Ge5S3Se6Te (P3m1)

This crystal was built from Pt5S3Se6Te (P3m1; itself made from PtSe2 by substitution) by replacing Pt by Ge.

VASP relaxed the cell in rev-vdW-DF2, with PBE PAW potentials (S, Ge_d, Se, Te), a 500 eV cutoff, Gaussian smearing of 0.1 eV. That geometry also served for the hybrid HSE06 (VASP).

Computing times, on virtual CPUs of a shared Intel Xeon server
Method | k-points | One run
rev-vdW-DF2 (VASP) | 9×9×1 | 2.2 min on 8 CPUs
HSE06 (VASP) | 8×8×1 | 31 min on 16 CPUs
One run is the wall time to compute the 15-atom cell from scratch, at fixed geometry with those k-points, plus any analysis of its bands, orbitals and charges, which differs between methods. HSE06 (VASP) takes its exact exchange from every second k-point along each axis.

The cell's proportions changed by 32% as it relaxed. The formation energy's elemental references include the S8 molecule. HSE06 tends to make a metal's bands too wide and its moments too large, so a GGA is often nearer to measurement. The density of states is a broadened average over interpolated bands, and can be 20% or more from the value at the Fermi level itself.

data_Ge5S3Se6Te
_symmetry_space_group_name_H-M 'P3m1'
_symmetry_Int_Tables_number 156
_cell_length_a 3.556
_cell_length_b 3.556
_cell_length_c 30.741
_cell_angle_alpha 90
_cell_angle_beta 90
_cell_angle_gamma 120
loop_
_atom_site_label
_atom_site_fract_x
_atom_site_fract_y
_atom_site_fract_z
S1 0.6667 0.3333 0.158
S2 0.3333 0.6667 0.4489
S3 0.6667 0.3333 0.9437
Se1 0.6667 0.3333 0.3542
Se2 0.3333 0.6667 0.2531
Se3 0.6667 0.3333 0.5467
Se4 0.6667 0.3333 0.7479
Se5 0.3333 0.6667 0.6474
Se6 0.3333 0.6667 0.8485
Te1 0.3333 0.6667 0.0619
Ge1 0 0 0.987
Ge2 0 0 0.2036
Ge3 0 0 0.4039
Ge4 0 0 0.5968
Ge5 0 0 0.7982

Property | rev-vdW-DF2 | HSE06
Formation energy (eV/atom) | −0.155 | n/a
Volume per atom (Å³) | 22.45 | n/a
Density of states within 0.4 eV of E_F (states/eV per atom) | 0.35 | 0.19

It has no band gap in rev-vdW-DF2. It has none in HSE06 either.